Relaxed structures: Al5NP3As

Films of Al5NP3As with (100) faces were cut to different thicknesses. Each has the bulk's composition, and bare surfaces. Indices refer to the conventional cell of the ordered crystal (Imm2). On the tetragonal axes of the simpler crystal in which P and As aren't told apart, (100) is of the type {100}. The in-plane lattice was held at the bulk's, and all atoms relaxed.

Al5NP3As (Imm2), relaxed in r2SCAN (VASP):
{"group": "Imm2", "cell": {"a": 3.756, "b": 3.759, "c": 25.997}, "sites": [["Al", "2b", 0, 0.5, 0.0067], ["Al", "2b", 0, 0.5, 0.1833], ["Al", "2b", 0, 0.5, 0.3985], ["Al", "2b", 0, 0.5, 0.6212], ["Al", "2b", 0, 0.5, 0.7903], ["As", "2a", 0, 0, 0.0637], ["N", "2a", 0, 0, 0.6525], ["P", "2a", 0, 0, 0.2368], ["P", "2a", 0, 0, 0.4525], ["P", "2a", 0, 0, 0.8444]]}

Al5NP3As (Imm2), relaxed in rMS-RPBEl (VASP):
{"group": "Imm2", "cell": {"a": 3.791, "b": 3.794, "c": 26.072}, "sites": [["Al", "2b", 0, 0.5, 0.0068], ["Al", "2b", 0, 0.5, 0.1828], ["Al", "2b", 0, 0.5, 0.3984], ["Al", "2b", 0, 0.5, 0.6219], ["Al", "2b", 0, 0.5, 0.79], ["As", "2a", 0, 0, 0.0641], ["N", "2a", 0, 0, 0.6527], ["P", "2a", 0, 0, 0.2364], ["P", "2a", 0, 0, 0.4526], ["P", "2a", 0, 0, 0.8442]]}

The (100) surface of Al5NP3As (Imm2), 3.8 Å film, relaxed in PBEsol (VASP):
20
Lattice="25.832 0 0 0 3.7688 0 0 0 14.8812" pbc="T T F"
As 13.484 0 5.106
P 19.449 0 5.338
Al 15.784 0 5.803
Al 18.222 1.884 5.791
N 16.416 1.884 5.931
P 24.751 0 6.418
Al 13.028 1.884 6.498
P 8.692 0 6.636
Al 20.885 0 7.13
Al 23.655 1.884 7.199
Al 10.739 0 7.682
Al 7.969 1.884 7.751
P 21.608 1.884 8.245
Al 0.112 0 8.383
P 11.835 1.884 8.463
N 3.5 0 8.951
Al 5.306 0 9.09
Al 2.868 1.884 9.078
P 6.533 1.884 9.543
As 0.568 1.884 9.776

The (100) surface of Al5NP3As (Imm2), 3.8 Å film, relaxed in rMS-RPBEl (VASP):
20
Lattice="26.0702 0 0 0 3.7943 0 0 0 14.8812" pbc="T T F"
As 13.605 0 4.768
P 19.661 0 5.055
Al 15.939 0 5.371
Al 18.402 1.897 5.405
N 16.589 1.897 5.483
Al 13.145 1.897 6.157
P 25.076 0 6.699
P 8.664 0 6.834
Al 21.018 0 6.915
Al 23.873 1.897 7.279
Al 10.838 0 7.602
Al 7.983 1.897 7.966
P 21.699 1.897 8.048
P 12.041 1.897 8.182
Al 0.11 0 8.724
N 3.554 0 9.398
Al 5.367 0 9.477
Al 2.904 1.897 9.51
P 6.626 1.897 9.826
As 0.57 1.897 10.113

The (100) surface of Al5NP3As (Imm2), 5.6 Å film, relaxed in PBEsol (VASP):
30
Lattice="25.832 0 0 0 3.7688 0 0 0 16.7624" pbc="T T F"
As 14.68 0 6.11
P 9.121 0 6.239
P 24.495 0 6.233
P 18.942 0 6.265
N 3.724 0 6.775
Al 3.227 1.884 6.78
Al 7.955 1.884 6.839
Al 13.412 1.884 6.811
Al 23.295 1.884 6.829
Al 17.787 1.884 6.913
Al 4.727 0 8.381
Al 10.2 0 8.381
Al 15.752 0 8.381
Al 20.068 0 8.381
Al 25.529 0 8.381
As 1.328 1.884 8.381
P 6.16 1.884 8.381
P 11.659 1.884 8.381
N 16.621 1.884 8.381
P 21.533 1.884 8.381
Al 17.787 1.884 9.849
Al 7.955 1.884 9.923
Al 23.295 1.884 9.934
N 3.724 0 9.987
Al 3.227 1.884 9.982
Al 13.412 1.884 9.951
P 9.121 0 10.523
P 18.942 0 10.498
P 24.495 0 10.529
As 14.68 0 10.652

The (100) surface of Al5NP3As (Imm2), 5.6 Å film, relaxed in r2SCAN (VASP):
30
Lattice="25.9967 0 0 0 3.7588 0 0 0 16.7624" pbc="T T F"
As 14.727 0 6.141
P 9.161 0 6.265
P 19.072 0 6.294
P 24.644 0 6.262
N 3.754 0 6.8
Al 3.183 1.879 6.798
Al 7.97 1.879 6.803
Al 13.457 1.879 6.783
Al 23.458 1.879 6.804
Al 17.938 1.879 6.926
Al 4.774 0 8.381
Al 10.291 0 8.381
Al 15.875 0 8.381
Al 20.27 0 8.381
Al 25.778 0 8.381
As 1.306 1.879 8.381
P 6.227 1.879 8.381
P 11.732 1.879 8.381
N 16.755 1.879 8.381
P 21.711 1.879 8.381
Al 17.938 1.879 9.837
N 3.754 0 9.963
Al 3.183 1.879 9.965
Al 7.97 1.879 9.959
Al 13.457 1.879 9.979
Al 23.458 1.879 9.958
P 9.161 0 10.498
P 19.072 0 10.469
P 24.644 0 10.501
As 14.727 0 10.622

The (100) surface of Al5NP3As (Imm2), 5.6 Å film, relaxed in rMS-RPBEl (VASP):
30
Lattice="26.0702 0 0 0 3.7943 0 0 0 16.7624" pbc="T T F"
As 14.786 0 6.114
P 9.181 0 6.243
P 24.711 0 6.232
P 19.132 0 6.266
N 3.755 0 6.771
Al 3.205 1.897 6.792
Al 8.001 1.897 6.818
Al 13.519 1.897 6.797
Al 23.529 1.897 6.811
Al 17.997 1.897 6.922
Al 4.762 0 8.381
Al 10.31 0 8.381
Al 15.921 0 8.381
Al 20.312 0 8.381
Al 25.815 0 8.381
As 1.304 1.897 8.381
P 6.22 1.897 8.381
P 11.764 1.897 8.381
N 16.803 1.897 8.381
P 21.763 1.897 8.381
Al 17.997 1.897 9.84
Al 8.001 1.897 9.944
N 3.755 0 9.992
Al 3.205 1.897 9.971
Al 13.519 1.897 9.966
Al 23.529 1.897 9.951
P 9.181 0 10.52
P 19.132 0 10.496
P 24.711 0 10.53
As 14.786 0 10.648

The (100) surface of Al5NP3As (Imm2), 7.5 Å film, relaxed in PBEsol (VASP):
40
Lattice="25.832 0 0 0 3.7688 0 0 0 18.6436" pbc="T T F"
P 24.325 0 5.782
P 9.326 0 6.355
Al 3.435 1.884 6.417
N 3.903 0 6.469
P 18.652 0 6.492
As 14.686 0 6.626
Al 23.291 1.884 6.616
Al 8.13 1.884 6.927
Al 13.458 1.884 7.42
Al 17.688 1.884 7.422
Al 25.736 0 7.669
As 1.406 1.884 7.744
Al 4.812 0 8.099
Al 20.223 0 8.229
P 6.222 1.884 8.25
P 21.645 1.884 8.268
Al 10.263 0 8.519
Al 15.757 0 8.861
P 11.641 1.884 8.868
N 16.639 1.884 8.964
N 3.723 0 9.68
P 24.557 0 9.775
Al 2.841 1.884 9.783
Al 23.179 1.884 10.124
P 8.729 0 10.375
P 19.138 0 10.394
Al 7.307 1.884 10.414
Al 17.728 1.884 10.544
As 14.322 0 10.9
Al 12.82 1.884 10.974
Al 0.542 0 11.224
Al 4.772 0 11.222
Al 21.046 0 11.716
Al 10.375 0 12.028
As 1.769 1.884 12.018
Al 16.351 0 12.227
P 5.736 1.884 12.152
N 16.819 1.884 12.175
P 22.242 1.884 12.289
P 11.409 1.884 12.862

The (100) surface of Al5NP3As (Imm2), 7.5 Å film, relaxed in r2SCAN (VASP):
40
Lattice="25.9967 0 0 0 3.7588 0 0 0 18.6436" pbc="T T F"
P 24.488 0 5.825
P 9.359 0 6.377
Al 3.425 1.879 6.44
N 3.922 0 6.501
P 18.798 0 6.522
As 14.741 0 6.636
Al 23.431 1.879 6.599
Al 8.161 1.879 6.904
Al 13.506 1.879 7.374
Al 17.835 1.879 7.425
Al 25.908 0 7.702
As 1.41 1.879 7.769
Al 4.857 0 8.11
Al 20.381 0 8.24
P 6.276 1.879 8.248
P 21.802 1.879 8.258
Al 10.332 0 8.52
Al 15.852 0 8.841
P 11.713 1.879 8.84
N 16.767 1.879 8.947
N 3.769 0 9.697
P 24.712 0 9.804
Al 2.854 1.879 9.803
Al 23.33 1.879 10.123
P 8.804 0 10.385
P 19.274 0 10.396
Al 7.383 1.879 10.404
Al 17.856 1.879 10.533
As 14.409 0 10.875
Al 12.91 1.879 10.942
Al 4.836 0 11.218
Al 0.507 0 11.269
Al 21.159 0 11.74
Al 10.433 0 12.045
As 1.743 1.879 12.007
P 5.799 1.879 12.122
N 16.921 1.879 12.143
Al 16.424 0 12.204
P 22.357 1.879 12.267
P 11.49 1.879 12.818

The (100) surface of Al5NP3As (Imm2), 7.5 Å film, relaxed in rMS-RPBEl (VASP):
40
Lattice="26.0702 0 0 0 3.7943 0 0 0 18.6436" pbc="T T F"
P 24.604 0 5.851
P 9.312 0 6.305
P 18.903 0 6.446
N 3.911 0 6.535
As 14.787 0 6.509
Al 3.426 1.897 6.503
Al 23.547 1.897 6.642
Al 8.132 1.897 6.891
Al 13.565 1.897 7.303
Al 17.931 1.897 7.358
Al 25.978 0 7.784
As 1.415 1.897 7.872
Al 4.837 0 8.166
Al 20.452 0 8.223
P 6.259 1.897 8.28
P 21.878 1.897 8.285
Al 10.338 0 8.447
Al 15.912 0 8.731
P 11.732 1.897 8.752
N 16.816 1.897 8.857
N 3.781 0 9.786
P 24.767 0 9.892
Al 2.877 1.897 9.913
Al 23.374 1.897 10.197
P 8.843 0 10.359
P 19.294 0 10.364
Al 7.417 1.897 10.421
Al 17.872 1.897 10.478
As 14.45 0 10.772
Al 12.943 1.897 10.86
Al 0.53 0 11.341
Al 4.896 0 11.285
Al 21.167 0 11.753
Al 10.512 0 12.001
Al 16.461 0 12.141
As 1.752 1.897 12.135
N 16.946 1.897 12.109
P 5.868 1.897 12.197
P 22.347 1.897 12.339
P 11.569 1.897 12.793
